Relaxed structures: ScInYN3

Biaxial strain was applied to ScInYN3 in the (0001) plane. Positive strain is tensile. The atoms and the rest of the lattice relaxed, so that the only stress is the imposed one.

ScInYN3 (P-3m1), -0.75% biaxial strain in the (0001) plane, relaxed in PBE (VASP):
{"group": "P-3m1", "cell": {"a": 3.322, "c": 16.251}, "sites": [["In", "2d", "1/3", "2/3", 0.584], ["N", "1a", 0, 0, 0], ["N", "1b", 0, 0, 0.5], ["N", "2d", "1/3", "2/3", 0.3322], ["N", "2d", "1/3", "2/3", 0.8417], ["Sc", "2d", "1/3", "2/3", 0.0789], ["Y", "2c", 0, 0, 0.2471]]}

ScInYN3 (P-3m1), +0.75% biaxial strain in the (0001) plane, relaxed in PBE (VASP):
{"group": "P-3m1", "cell": {"a": 3.372, "c": 16.13}, "sites": [["In", "2d", "1/3", "2/3", 0.584], ["N", "1a", 0, 0, 0], ["N", "1b", 0, 0, 0.5], ["N", "2d", "1/3", "2/3", 0.332], ["N", "2d", "1/3", "2/3", 0.8415], ["Sc", "2d", "1/3", "2/3", 0.0789], ["Y", "2c", 0, 0, 0.2473]]}

ScInYN3 (P-3m1), +1.5% biaxial strain in the (0001) plane, relaxed in PBE (VASP):
{"group": "P-3m1", "cell": {"a": 3.397, "c": 16.069}, "sites": [["In", "2d", "1/3", "2/3", 0.584], ["N", "1a", 0, 0, 0], ["N", "1b", 0, 0, 0.5], ["N", "2d", "1/3", "2/3", 0.3319], ["N", "2d", "1/3", "2/3", 0.8413], ["Sc", "2d", "1/3", "2/3", 0.079], ["Y", "2c", 0, 0, 0.2474]]}

ScInYN3 (P-3m1), +1.5% biaxial strain in the (0001) plane, other dimensions held, relaxed in PBE (VASP):
{"group": "P-3m1", "cell": {"a": 3.397, "c": 16.19}, "sites": [["In", "2d", "1/3", "2/3", 0.584], ["N", "1a", 0, 0, 0], ["N", "1b", 0, 0, 0.5], ["N", "2d", "1/3", "2/3", 0.3318], ["N", "2d", "1/3", "2/3", 0.8413], ["Sc", "2d", "1/3", "2/3", 0.079], ["Y", "2c", 0, 0, 0.2473]]}
